Relaxed structures: ZrTi2C3

Films of ZrTi2C3 were cut with (100) or (110) faces. Each has the bulk's composition, and bare surfaces. Indices refer to the conventional cell of the ordered crystal (I4/mmm). On the cubic axes of the simpler crystal in which Ti and Zr aren't told apart, (100) is of the type {110} and (110) is of the type {100}. The in-plane lattice was held at the bulk's, and all atoms relaxed.

The (100) surface of ZrTi2C3 (I4/mmm), 9.4 Å film, relaxed in r2SCAN:
36
Lattice="13.3664 0 0 0 3.1738 0 0 0 20.8664" pbc="T T F"
C 0 1.587 6.437
Zr 6.683 1.587 6.478
C 4.361 1.587 6.624
C 9.005 1.587 6.624
Ti 2.302 1.587 6.723
Ti 11.065 1.587 6.723
C 6.683 0 7.914
Zr 0 0 7.989
C 2.296 0 8.015
Ti 4.424 0 8.008
Ti 8.942 0 8.008
C 11.071 0 8.015
C 0 1.587 9.656
Ti 2.272 1.587 9.732
C 4.395 1.587 9.702
Zr 6.683 1.587 9.652
C 8.972 1.587 9.702
Ti 11.095 1.587 9.732
Ti 4.412 0 11.134
Ti 8.955 0 11.134
Zr 0 0 11.214
C 2.288 0 11.164
C 6.683 0 11.211
C 11.078 0 11.164
Ti 2.259 1.587 12.858
C 4.388 1.587 12.851
Zr 6.683 1.587 12.877
C 8.979 1.587 12.851
Ti 11.107 1.587 12.858
C 0 1.587 12.952
Ti 4.381 0 14.144
Ti 8.985 0 14.144
C 2.322 0 14.243
C 11.045 0 14.243
Zr 0 0 14.388
C 6.683 0 14.429

The (100) surface of ZrTi2C3 (I4/mmm), 9.4 Å film, relaxed in PBEsol:
36
Lattice="13.2561 0 0 0 3.1466 0 0 0 20.8664" pbc="T T F"
C 0 1.573 6.452
Zr 6.628 1.573 6.504
C 4.328 1.573 6.652
C 8.928 1.573 6.652
Ti 2.283 1.573 6.754
Ti 10.973 1.573 6.754
C 6.628 0 7.949
Zr 0 0 8.018
C 2.276 0 8.055
Ti 4.395 0 8.055
Ti 8.861 0 8.055
C 10.98 0 8.055
C 0 1.573 9.647
Ti 2.247 1.573 9.724
C 4.359 1.573 9.693
Zr 6.628 1.573 9.651
C 8.897 1.573 9.693
Ti 11.009 1.573 9.724
Ti 4.381 0 11.142
Ti 8.875 0 11.142
Zr 0 0 11.216
C 2.269 0 11.174
C 6.628 0 11.219
C 10.988 0 11.174
Ti 2.233 1.573 12.812
C 4.352 1.573 12.811
Zr 6.628 1.573 12.848
C 8.905 1.573 12.811
Ti 11.023 1.573 12.812
C 0 1.573 12.917
Ti 4.345 0 14.113
Ti 8.911 0 14.113
C 2.3 0 14.214
C 10.956 0 14.214
Zr 0 0 14.362
C 6.628 0 14.414
